Relaxed structures: HfVSi4

Films of HfVSi4 with (010) faces were cut to different thicknesses. Each has the bulk's composition, and bare surfaces. Indices refer to the conventional cell of the ordered crystal (Amm2). The in-plane lattice was held at the bulk's, and all atoms relaxed.

The (010) surface of HfVSi4 (Amm2), 5.4 Å film, relaxed in PBE (Quantum ESPRESSO):
18
Lattice="13.8083 0 0 0 3.6049 0 0 0 16.5742" pbc="T T F"
Si 0.477 1.802 6.298
Si 12.737 0 6.419
Hf 8.319 0 6.467
Si 10.497 1.802 6.517
Si 3.76 0 6.559
V 5.593 1.802 6.756
Hf 1.365 0 8.287
Si 6.062 0 8.287
Si 10.45 0 8.287
Si 3.557 1.802 8.287
Si 7.742 1.802 8.287
V 12.334 1.802 8.287
V 5.593 1.802 9.818
Si 3.76 0 10.015
Hf 8.319 0 10.107
Si 10.497 1.802 10.057
Si 12.737 0 10.155
Si 0.477 1.802 10.277
